Relaxed structures: CdZn3S2Se2

The amount of In in CdZn3S2Se2 was varied, by putting it in place of one Zn atom (site 1 of 3) in cells of 32 and 16 atoms. In each cell the atoms and the lattice relaxed.

In substituting for Zn (site 1 of 3) in CdZn3S2Se2 (P3m1), 8.33% In, relaxed in PBEsol (VASP):
{"group": "P3m1", "cell": {"a": 7.966, "c": 13.238}, "sites": [["Cd", "1a", 0, 0, 0.4887], ["Cd", "3d", 0.5008, 0.0016, 0.4905], ["In", "1a", 0, 0, 0.998], ["S", "1a", 0, 0, 0.297], ["S", "1a", 0, 0, 0.807], ["S", "3d", 0.5001, 0.0002, 0.8156], ["S", "3d", 0.501, 0.0019, 0.2999], ["Se", "1c", "2/3", "1/3", 0.0597], ["Se", "1c", "2/3", "1/3", 0.58], ["Se", "3d", 0.1666, 0.3332, 0.5774], ["Se", "3d", 0.1782, 0.3564, 0.0645], ["Zn", "1c", "2/3", "1/3", 0.2484], ["Zn", "1c", "2/3", "1/3", 0.7639], ["Zn", "3d", 0.1682, 0.3364, 0.2529], ["Zn", "3d", 0.169, 0.3379, 0.7614], ["Zn", "3d", 0.5027, 0.0055, 0.9901]]}

In substituting for Zn (site 1 of 3) in CdZn3S2Se2 (P3m1), 16.7% In, spin-polarized, relaxed in PBEsol (VASP):
16
Lattice="1.9815 -3.432 0 -3.9629 0 0 0 0 -27.2261" pbc="T T T"
Zn -1.981 -1.144 -27.144
S -1.981 -1.144 -24.818
Zn 0 -2.288 -24.147
Se 0 -2.288 -21.704
Cd -1.981 -1.144 -20.535
S -1.981 -1.144 -18.015
Zn 0 -2.288 -17.366
Se 0 -2.288 -14.879
In -1.981 -1.144 -13.435
S -1.981 -1.144 -10.705
Zn 0 -2.288 -10.014
Se 0 -2.288 -7.577
Cd -1.981 -1.144 -6.405
S -1.981 -1.144 -3.893
Zn 0 -2.288 -3.213
Se 0 -2.288 -0.763
